Computed properties of CdSrBiAsO6 (R3)

This crystal was modelled from BaSrBiSbO6 (R3) by replacing Sb by As, then replacing Ba by Cd.

Structure relaxed by HSE06 in our DFT code. Also run on that structure: SCAN (VASP). Relaxed separately: r2SCAN (our DFT code) and the machine-learned potential PET-MAD-S 1.6.

Computing times, on virtual CPUs of a shared AMD EPYC server
Method | k-points | One run
HSE06 (our DFT code) | 7×7×7 | 97 s on 8 CPUs
HSE06 (VASP) | 3×3×3 | not given
r2SCAN (our DFT code) | 7×7×7 | 1.8 min on 1 CPU
SCAN (VASP) | 7×7×7 | not given
M11-L (VASP) | 7×7×7 | not given
HISS+SOC (our DFT code) | 4×4×4 | 4.3 min on 6 CPUs
HSE06+BSE (VASP) | 6×6×6 | not given
PET-MAD-S 1.6 | n/a | under 1 s on 1 CPU
One run is the wall time to compute the 10-atom cell from scratch, at fixed geometry with those k-points, plus any analysis of its bands, orbitals and charges, which differs between methods. Semilocal runs correct the energies, forces and stresses of HSE06 (VASP) for a coarse k-mesh, and a single run's time leaves them out. The time of a method with +BSE in its name includes its semilocal bands and screening, but not the run whose gap it borrows.

Spin-orbit coupling is left out of the properties listed below, though the crystal holds Bi.

data_CdSrBiAsO6
_symmetry_space_group_name_H-M 'R3'
_symmetry_Int_Tables_number 146
_cell_length_a 5.746
_cell_length_b 5.746
_cell_length_c 13.714
_cell_angle_alpha 90
_cell_angle_beta 90
_cell_angle_gamma 120
loop_
_atom_site_label
_atom_site_fract_x
_atom_site_fract_y
_atom_site_fract_z
O1 0.2485 0.2798 0.3254
O2 0.2826 0.0601 0.1679
Sr1 0 0 0.4948
As1 0 0 0.2494
Cd1 0 0 0.021
Bi1 0 0 0.7525

At 0 K, PBEsol in our DFT code finds no imaginary vibration at the zone centre.

Property | Method and value
Band gap (eV) | HSE06 gives 3.32, r2SCAN gives 2.61, SCAN gives 2.51
Formation energy (eV/atom) | HSE06 gives −1.503, r2SCAN gives −1.671
Volume per atom (Å³) | HSE06 gives 13.07, r2SCAN gives 13.14, PET-MAD-S 1.6 gives 13.14
Bulk modulus (GPa) | PET-MAD-S 1.6 gives 141
Shear modulus (GPa) | PET-MAD-S 1.6 gives 60
Debye temperature from elasticity (K) | PET-MAD-S 1.6 gives 404
Highest phonon at Γ (cm⁻¹) | PET-MAD-S 1.6 gives 695

In HSE06 the gap is indirect. Excitons were added by the Bethe-Salpeter equation (HSE06+BSE, in VASP), on r2SCAN bands moved rigidly to the gap of HSE06. The equation's k-mesh and limited bands can put its refractive index 5% off, or 10% near the absorption edge. HSE06's gap is often 1 to 3 eV too narrow in a wide-gap crystal, and about 1 eV in a thin film, which puts the excitons too low by as much, and an index up to 15% too high. In HSE06+BSE, the mean refractive index at 589 nm is 2.44.